Relaxed structures: Sr4PdAu3

A uniaxial stress strained Sr4PdAu3 along [001]. Positive strain is tensile. Indices refer to the conventional cell of the ordered crystal (Pmm2). The atoms and the rest of the lattice relaxed, so that the only stress is the imposed one.

Sr4PdAu3 (Pmm2), relaxed in PBEsol (VASP):
{"group": "Pmm2", "cell": {"a": 4.26, "b": 4.613, "c": 11.389}, "sites": [["Au", "1b", 0, 0.5, 0.5726], ["Au", "1c", 0.5, 0, 0.2191], ["Au", "1d", 0.5, 0.5, 0.0695], ["Pd", "1a", 0, 0, 0.7162], ["Sr", "1a", 0, 0, 0.9994], ["Sr", "1b", 0, 0.5, 0.2863], ["Sr", "1c", 0.5, 0, 0.5104], ["Sr", "1d", 0.5, 0.5, 0.7825]]}

Sr4PdAu3 (Pmm2), -0.75% uniaxial strain along [001], relaxed in r2SCAN (VASP):
{"group": "Pmm2", "cell": {"a": 4.322, "b": 4.685, "c": 11.436}, "sites": [["Au", "1b", 0, 0.5, 0.5715], ["Au", "1c", 0.5, 0, 0.2208], ["Au", "1d", 0.5, 0.5, 0.0683], ["Pd", "1a", 0, 0, 0.7168], ["Sr", "1a", 0, 0, 0.9999], ["Sr", "1b", 0, 0.5, 0.2855], ["Sr", "1c", 0.5, 0, 0.5109], ["Sr", "1d", 0.5, 0.5, 0.7821]]}

Sr4PdAu3 (Pmm2), -0.75% uniaxial strain along [001], relaxed in PBEsol (VASP):
{"group": "Pmm2", "cell": {"a": 4.267, "b": 4.628, "c": 11.303}, "sites": [["Au", "1b", 0, 0.5, 0.5726], ["Au", "1c", 0.5, 0, 0.2192], ["Au", "1d", 0.5, 0.5, 0.0695], ["Pd", "1a", 0, 0, 0.7162], ["Sr", "1a", 0, 0, 0.9992], ["Sr", "1b", 0, 0.5, 0.2862], ["Sr", "1c", 0.5, 0, 0.5104], ["Sr", "1d", 0.5, 0.5, 0.7826]]}

Sr4PdAu3 (Pmm2), +0.75% uniaxial strain along [001], relaxed in r2SCAN (VASP):
{"group": "Pmm2", "cell": {"a": 4.309, "b": 4.656, "c": 11.609}, "sites": [["Au", "1b", 0, 0.5, 0.5715], ["Au", "1c", 0.5, 0, 0.2208], ["Au", "1d", 0.5, 0.5, 0.0683], ["Pd", "1a", 0, 0, 0.7167], ["Sr", "1a", 0, 0, 0.0003], ["Sr", "1b", 0, 0.5, 0.2856], ["Sr", "1c", 0.5, 0, 0.511], ["Sr", "1d", 0.5, 0.5, 0.7818]]}

Sr4PdAu3 (Pmm2), +0.75% uniaxial strain along [001], relaxed in PBEsol (VASP):
{"group": "Pmm2", "cell": {"a": 4.254, "b": 4.599, "c": 11.474}, "sites": [["Au", "1b", 0, 0.5, 0.5726], ["Au", "1c", 0.5, 0, 0.219], ["Au", "1d", 0.5, 0.5, 0.0695], ["Pd", "1a", 0, 0, 0.7161], ["Sr", "1a", 0, 0, 0.9995], ["Sr", "1b", 0, 0.5, 0.2863], ["Sr", "1c", 0.5, 0, 0.5105], ["Sr", "1d", 0.5, 0.5, 0.7823]]}

Sr4PdAu3 (Pmm2), +1.5% uniaxial strain along [001], relaxed in r2SCAN (VASP):
{"group": "Pmm2", "cell": {"a": 4.303, "b": 4.642, "c": 11.695}, "sites": [["Au", "1b", 0, 0.5, 0.5715], ["Au", "1c", 0.5, 0, 0.2207], ["Au", "1d", 0.5, 0.5, 0.0683], ["Pd", "1a", 0, 0, 0.7166], ["Sr", "1a", 0, 0, 0.0005], ["Sr", "1b", 0, 0.5, 0.2856], ["Sr", "1c", 0.5, 0, 0.5111], ["Sr", "1d", 0.5, 0.5, 0.7816]]}

Sr4PdAu3 (Pmm2), +1.5% uniaxial strain along [001], relaxed in PBEsol (VASP):
{"group": "Pmm2", "cell": {"a": 4.248, "b": 4.586, "c": 11.56}, "sites": [["Au", "1b", 0, 0.5, 0.5727], ["Au", "1c", 0.5, 0, 0.2189], ["Au", "1d", 0.5, 0.5, 0.0696], ["Pd", "1a", 0, 0, 0.716], ["Sr", "1a", 0, 0, 0.9997], ["Sr", "1b", 0, 0.5, 0.2863], ["Sr", "1c", 0.5, 0, 0.5106], ["Sr", "1d", 0.5, 0.5, 0.7821]]}

Sr4PdAu3 (Pmm2), +1.5% uniaxial strain along [001], other dimensions held, relaxed in r2SCAN (VASP):
{"group": "Pmm2", "cell": {"a": 4.315, "b": 4.67, "c": 11.695}, "sites": [["Au", "1b", 0, 0.5, 0.5718], ["Au", "1c", 0.5, 0, 0.2204], ["Au", "1d", 0.5, 0.5, 0.0686], ["Pd", "1a", 0, 0, 0.7161], ["Sr", "1a", 0, 0, 0.0008], ["Sr", "1b", 0, 0.5, 0.2853], ["Sr", "1c", 0.5, 0, 0.5115], ["Sr", "1d", 0.5, 0.5, 0.7814]]}

Sr4PdAu3 (Pmm2), +1.5% uniaxial strain along [001], other dimensions held, relaxed in PBEsol (VASP):
{"group": "Pmm2", "cell": {"a": 4.26, "b": 4.613, "c": 11.56}, "sites": [["Au", "1b", 0, 0.5, 0.5731], ["Au", "1c", 0.5, 0, 0.2185], ["Au", "1d", 0.5, 0.5, 0.0699], ["Pd", "1a", 0, 0, 0.7155], ["Sr", "1a", 0, 0, 0], ["Sr", "1b", 0, 0.5, 0.286], ["Sr", "1c", 0.5, 0, 0.511], ["Sr", "1d", 0.5, 0.5, 0.782]]}
